La2Cu9Mn3As7 (Pm)

The starting structure is Materials Project mp-1192050.

Method
VASP relaxed the atoms and the lattice in PBE, with PBE PAW potentials (Mn_pv, Cu, As, La), a 520 eV cutoff, Gaussian smearing of 0.1 eV and 3×3×7 k-points along the computed cell's own vectors. The spins are collinear and spin–orbit coupling is left out, so no moment has an orbital part. An atom's moment is the part within a sphere round it, so the atoms' moments needn't add up to the cell's. In a test, such moments on V to Ni lay typically 0.2 to 0.4 μB from measured ordered moments. In a test, a search of spin orders like the one below ended with antiparallel spins for three in four known antiferromagnets, and with parallel ones for seven in eight ferromagnets.

Computing times, on virtual CPUs of a shared Intel Xeon server
Method | k-points | Work | Runs | Total CPU time
PBE (VASP) | 3×3×7 | 1 cell of 21 atoms, relaxed | 8 | 10 h
A total includes any relaxation, mostly from another method's geometry, and further runs for band edges, spin states, other properties or references, whose cells and meshes can differ.

The relaxed crystal lies within 0.1 Å of the higher symmetry P-6. In a test of crystals so near a higher symmetry, about one in twenty had stopped over 1 meV per atom short of its minimum. The PBE formation energy is against the pure elements, each relaxed by the same method, and has no fitted corrections. In a test on known compounds, such values lay typically 0.05 eV per atom from measured enthalpies, and over 0.18 in one case of ten. It doesn't show whether the crystal is stable against other compounds.

Structure
The crystal is monoclinic, Pm (No. 6), with a = 9.915 Å, b = 4.049 Å, c = 9.926 Å, β = 119.9°. These and the sites are of the conventional cell, and the computed one has 21 atoms.

Element | Site | Position | Spin moment in PBE (μB)
Mn | 1b | 0.4288, 1/2, 0.8794 | 3.85
Mn | 1b | 0.1172, 1/2, 0.5436 | 3.84
Mn | 1b | 0.4515, 1/2, 0.5754 | −3.74
Cu | 1a | 0.3856, 0, 0.0875 | 0.02
Cu | 1a | 0.9119, 0, 0.2976 | 0.03
Cu | 1a | 0.7017, 0, 0.6142 | 0.00
Cu | 1a | 0.6153, 0, 0.8249 | 0.02
Cu | 1a | 0.1759, 0, 0.7909 | 0.04
Cu | 1a | 0.2095, 0, 0.3841 | 0.01
Cu | 1b | 3/4, 1/2, 0.0366 | 0.03
Cu | 1b | 0.9647, 1/2, 0.7145 | 0.03
Cu | 1b | 0.2872, 1/2, 0.2513 | −0.01
As | 1a | 0.6320, 0, 0.0824 | 0.02
As | 1a | 0.9189, 0, 0.5506 | 0.02
As | 1a | 0.4505, 0, 0.3685 | −0.01
As | 1b | 0.7449, 1/2, 0.7783 | 0.02
As | 1b | 0.2222, 1/2, 0.9680 | 0.01
As | 1b | 0.0326, 1/2, 0.2529 | −0.01
As | 1a | 0.3329, 0, 0.6660 | 0.02
La | 1a | 0.9999, 0, 0.9992 | 0.04
La | 1b | 0.6668, 1/2, 0.3340 | 0.02

Results
Net spin moment of the 21-atom cell: PBE gives 4.63 μB
Formation energy: PBE gives −0.350 eV/atom
Volume: PBE gives 16.44 Å³ per atom

In PBE the state given has antiparallel spins that don't cancel, and no gap or one of under 0.1 eV. Its spins started with sizes of 4 μB on Mn. The crystal was first relaxed from a start with parallel spins, and one other pattern of signs was then tried at that geometry. That lay 118 meV per atom of Mn below the first state, so it was relaxed in its turn and is the one given. The first had parallel spins, with a net moment of 13.35 μB for this cell. An order that wasn't tried may lie lower. The relaxation kept the symmetry of the atoms and their starting spins. Any distortions of under 0.02 Å were then averaged out. The crystal started in the space group P-6 and ended in Pm. That change may belong to this one state at 0 K, and need not be seen in a sample.